Relaxed structures: Ti3In

In Ti3In, one Ti atom in 18 was replaced by Al or Ge. All runs used one cell of 24 atoms, in which the atoms and the lattice relaxed.

Al substituting for Ti in Ti3In (P63/mmc), 1 in 18, relaxed in r2SCAN (VASP):
24
Lattice="-2.9773 -5.0691 -4.7695 -5.9507 0 4.767 -2.9773 5.0691 -4.7695" pbc="T T T"
Ti -5.935 -1.628 -5.985
Ti -7.462 0.846 -5.962
Ti -4.48 0.882 -5.956
In -5.953 -3.379 -3.578
Ti -3.018 -3.419 -3.584
Ti -10.427 -0.834 -3.584
Ti -7.455 -0.839 -3.578
Ti -4.451 -0.839 -3.578
Ti -5.953 1.589 -3.578
In -8.949 1.691 -3.592
In -2.957 1.691 -3.564
Ti -4.469 4.199 -3.58
Ti -7.498 -4.238 -1.197
In -8.928 -1.663 -1.195
In -2.994 -1.7 -1.189
Ti -5.971 -1.628 -1.172
Ti -4.444 0.846 -1.194
Ti -1.431 0.831 -1.19
Ti -7.426 0.882 -1.2
Al -8.928 3.392 -1.195
In -5.934 3.369 -1.198
Ti -4.46 -0.87 1.193
Ti -7.43 -0.834 1.195
Ti -5.911 1.651 1.197

Al substituting for Ti in Ti3In (P63/mmc), 1 in 18, relaxed in PBEsol (VASP):
24
Lattice="-2.9416 -5.0224 -4.7229 -5.8787 0 4.72 -2.9416 5.0224 -4.7229" pbc="T T T"
Ti -5.868 -1.605 -5.922
Ti -7.365 0.833 -5.902
Ti -4.431 0.856 -5.895
In -8.842 1.68 -3.561
Ti -2.98 -3.394 -3.544
In -5.881 -3.345 -3.543
Ti -10.309 -0.812 -3.544
Ti -7.357 -0.824 -3.543
Ti -4.406 -0.824 -3.544
Ti -5.881 1.573 -3.543
In -2.921 1.68 -3.526
Ti -4.413 4.17 -3.542
Ti -7.414 -4.204 -1.188
In -8.821 -1.658 -1.183
In -2.955 -1.685 -1.18
Ti -5.895 -1.605 -1.164
Ti -4.398 0.833 -1.185
Ti -1.407 0.819 -1.176
Ti -7.332 0.856 -1.192
In -5.866 3.337 -1.184
Al -8.821 3.352 -1.183
Ti -4.408 -0.852 1.178
Ti -7.333 -0.812 1.178
Ti -5.841 1.629 1.181

Ge substituting for Ti in Ti3In (P63/mmc), 1 in 18, relaxed in r2SCAN (VASP):
24
Lattice="-2.9916 -5.0266 -4.7691 -5.9919 0 4.7745 -2.9916 5.0266 -4.7691" pbc="T T T"
Ti -5.933 -1.584 -5.987
Ti -7.463 0.831 -5.982
Ti -4.458 0.994 -5.966
In -9.005 1.623 -3.664
In -5.987 -3.372 -3.575
Ti -3.025 -3.391 -3.595
Ti -10.521 -0.868 -3.62
Ti -7.498 -0.845 -3.568
Ti -4.475 -0.845 -3.581
Ti -5.987 1.538 -3.575
Ti -4.485 4.1 -3.609
In -2.969 1.623 -3.485
Ti -7.565 -4.21 -1.212
In -3.078 -1.674 -1.184
In -8.983 -1.604 -1.187
Ti -6.04 -1.584 -1.162
Ti -4.511 0.831 -1.167
Ti -1.417 0.817 -1.168
Ti -7.516 0.994 -1.183
Ge -8.983 3.434 -1.187
In -5.904 3.352 -1.196
Ti -7.445 -0.868 1.245
Ti -4.497 -0.926 1.229
Ti -5.957 1.636 1.215

Ge substituting for Ti in Ti3In (P63/mmc), 1 in 18, relaxed in PBEsol (VASP):
24
Lattice="-2.9548 -4.9794 -4.7201 -5.9235 0 4.7287 -2.9548 4.9794 -4.7201" pbc="T T T"
Ti -5.865 -1.563 -5.922
Ti -7.359 0.819 -5.915
Ti -4.408 0.97 -5.903
Ti -2.987 -3.364 -3.553
Ti -10.406 -0.85 -3.575
In -8.898 1.608 -3.625
Ti -4.428 4.07 -3.565
In -5.915 -3.344 -3.536
Ti -7.394 -0.833 -3.529
Ti -4.437 -0.833 -3.544
Ti -5.915 1.528 -3.536
In -2.933 1.608 -3.448
Ti -7.486 -4.173 -1.202
In -3.032 -1.654 -1.174
In -8.877 -1.592 -1.172
Ti -5.966 -1.563 -1.151
Ti -4.472 0.819 -1.158
Ti -1.39 0.806 -1.151
Ti -7.423 0.97 -1.17
In -5.844 3.325 -1.179
Ge -8.877 3.388 -1.172
Ti -4.448 -0.909 1.212
Ti -7.349 -0.85 1.231
Ti -5.889 1.615 1.2
